Crystal record: Cu6In3Sc2GaO12 (P-31m)

This crystal was built from Cu2InGaO4 (P-3m1; itself made from CuGaO2 by substitution) by replacing 66.7% of the Ga by Sc in an ordered pattern.

PBEsol: plane-wave DFT (VASP), gave the structure
HSE06: hybrid DFT (VASP), at the PBEsol geometry
MACE-MPA-0: machine-learned potential, relaxed for itself

Computing times, on virtual CPUs of a shared server
Method | k-points | One run
PBEsol (VASP) | 5×5×2 | 3.8 min on 8 CPUs
HSE06 (VASP) | 3×3×1 | 22 min on 8 CPUs
MACE-MPA-0 | n/a | 1.4 s on 1 CPU
One run is the wall time to compute the 24-atom cell from scratch, at fixed geometry with those k-points, plus any analysis of its bands, orbitals and charges, which differs between methods.

In a related crystal, the harmonic-mean hole mass still moved on a denser k-mesh.

Property | Method and value
Band gap (eV) | PBEsol gives 0.68, HSE06 gives 2.05
Formation energy (eV/atom) | PBEsol gives −1.616, MACE-MPA-0 gives −1.698
Volume per atom (Å³) | PBEsol gives 12.87, MACE-MPA-0 gives 13.45
Bulk modulus (GPa) | MACE-MPA-0 gives 127
Harmonic-mean electron mass (m_e) | PBEsol gives 0.502
Harmonic-mean hole mass (m_e) | PBEsol gives 2.46

In PBEsol the valence edge is mainly Cu d; the conduction edge is mainly Cu d, In s and O s.

At 0 K, MACE-MPA-0 finds no imaginary vibration at the zone centre. Its PBEsol energy of mixing from Cu2InGaO4 and Cu2InScO4 in the P-3m1 structure is +7 meV/atom.

The crystal is trigonal, P-31m (No. 162), with a = 5.578 Å, c = 11.462 Å. Its sites are O 6k (0, 0.3187, 0.4149), 6k (0, 0.3334, 0.0966); Cu 6k (0, 0.3257, 0.2564); Ga 1b (0, 0, 1/2); Sc 2d (1/3, 2/3, 1/2); In 1a (0, 0, 0), 2c (1/3, 2/3, 0). Sc has 6 O at 2.14 Å; In has 6 O at 2.16 Å; Ga has 6 O at 2.03 Å.